Relaxed structures: NaLiI6O16

Biaxial strain was applied to NaLiI6O16 in the (100) plane. Positive strain is tensile. Indices refer to the conventional cell of the ordered crystal (P-4). The atoms and the rest of the lattice relaxed, so that the only stress is the imposed one.

NaLiI6O16 (P-4), -1.6% biaxial strain in the (100) plane, relaxed in PBE (doubtful: the cells may differ in a second way, such as a distortion that only some of them made, so their differences needn't come from the stated change):
{"group": "P2", "cell": {"a": 7.962, "b": 5.933, "c": 8.285, "beta": 90.31}, "sites": [["I", "1b", 0, 0.3795, 0.5], ["I", "1c", 0.5, 0.6126, 0], ["I", "2e", 0.2554, 0.8724, 0.2795], ["I", "2e", 0.2794, 0.1224, 0.7479], ["Li", "1d", 0.5, 0.5914, 0.5], ["Na", "1a", 0, 0.5122, 0], ["O", "2e", 0.0456, 0.1807, 0.334], ["O", "2e", 0.0763, 0.6837, 0.2509], ["O", "2e", 0.2361, 0.303, 0.9203], ["O", "2e", 0.2499, 0.3532, 0.5806], ["O", "2e", 0.2934, 0.8326, 0.4951], ["O", "2e", 0.3217, 0.8055, 0.963], ["O", "2e", 0.4309, 0.6447, 0.2434], ["O", "2e", 0.4943, 0.1541, 0.26]]}

NaLiI6O16 (P-4), -0.8% biaxial strain in the (100) plane, relaxed in PBE (doubtful: the cells may differ in a second way, such as a distortion that only some of them made, so their differences needn't come from the stated change):
{"group": "P2", "cell": {"a": 8.026, "b": 5.981, "c": 8.251, "beta": 90.36}, "sites": [["I", "1b", 0, 0.3747, 0.5], ["I", "1c", 0.5, 0.6147, 0], ["I", "2e", 0.256, 0.8712, 0.2797], ["I", "2e", 0.2808, 0.124, 0.7488], ["Li", "1d", 0.5, 0.5974, 0.5], ["Na", "1a", 0, 0.5082, 0], ["O", "2e", 0.0453, 0.1786, 0.3331], ["O", "2e", 0.0792, 0.6831, 0.2503], ["O", "2e", 0.2377, 0.304, 0.9214], ["O", "2e", 0.2483, 0.3513, 0.5804], ["O", "2e", 0.2938, 0.8329, 0.4963], ["O", "2e", 0.3231, 0.8058, 0.9628], ["O", "2e", 0.4314, 0.6466, 0.2444], ["O", "2e", 0.495, 0.1549, 0.2602]]}

NaLiI6O16 (P-4), +1.6% biaxial strain in the (100) plane, relaxed in PBE (doubtful):
{"group": "P2", "cell": {"a": 8.039, "b": 6.126, "c": 8.22, "beta": 90.28}, "sites": [["I", "1b", 0, 0.6332, 0.5], ["I", "1c", 0.5, 0.3799, 0], ["I", "2e", 0.255, 0.1329, 0.2811], ["I", "2e", 0.2832, 0.8717, 0.7501], ["Li", "1d", 0.5, 0.3935, 0.5], ["Na", "1a", 0, 0.4935, 0], ["O", "2e", 0.0454, 0.8232, 0.332], ["O", "2e", 0.0801, 0.3184, 0.2514], ["O", "2e", 0.2403, 0.6934, 0.9221], ["O", "2e", 0.2488, 0.6529, 0.5796], ["O", "2e", 0.2931, 0.1676, 0.4986], ["O", "2e", 0.3231, 0.1943, 0.9632], ["O", "2e", 0.432, 0.3498, 0.2459], ["O", "2e", 0.4929, 0.8458, 0.2597]]}
